Relaxed structures: ScInN2

In ScInN2, every In atom was replaced by Al, Ga or Y. Each began in the structure of ScInN2, and the atoms and the lattice relaxed within its symmetry.

ScAlN2 (C2), relaxed in PBE:
{"group": "C2", "cell": {"a": 5.314, "b": 9.119, "c": 5.311, "beta": 110.21}, "sites": [["Al", "2a", 0, 0.9967, 0], ["Al", "2b", 0, 0.5017, 0.5], ["Al", "2b", 0, 0.8385, 0.5], ["N", "4c", 0.2407, 0.6602, 0.7418], ["N", "4c", 0.241, 0.9943, 0.7468], ["N", "4c", 0.2419, 0.8453, 0.2579], ["Sc", "2a", 0, 0.3318, 0], ["Sc", "2a", 0, 0.665, 0], ["Sc", "2b", 0, 0.1669, 0.5]]}

ScGaN2 (C2), relaxed in PBE:
{"group": "C2", "cell": {"a": 5.433, "b": 9.265, "c": 5.432, "beta": 110.24}, "sites": [["Ga", "2a", 0, 0.9959, 0], ["Ga", "2b", 0, 0.5031, 0.5], ["Ga", "2b", 0, 0.839, 0.5], ["N", "4c", 0.2445, 0.6632, 0.745], ["N", "4c", 0.245, 0.9973, 0.75], ["N", "4c", 0.2469, 0.8397, 0.2529], ["Sc", "2a", 0, 0.3318, 0], ["Sc", "2a", 0, 0.6647, 0], ["Sc", "2b", 0, 0.165, 0.5]]}

ScGaN2 (C2), held on the lattice of ScInN2, relaxed in PBE:
{"group": "C2", "cell": {"a": 5.665, "b": 9.751, "c": 5.665, "beta": 109.63}, "sites": [["Ga", "2a", 0, 0.0002, 0], ["Ga", "2b", 0, 0.5229, 0.5], ["Ga", "2b", 0, 0.866, 0.5], ["N", "4c", 0.2353, 0.1486, 0.2374], ["N", "4c", 0.2359, 0.8266, 0.2465], ["N", "4c", 0.2417, 0.4917, 0.2632], ["Sc", "2a", 0, 0.3333, 0], ["Sc", "2a", 0, 0.668, 0], ["Sc", "2b", 0, 0.1757, 0.5]]}
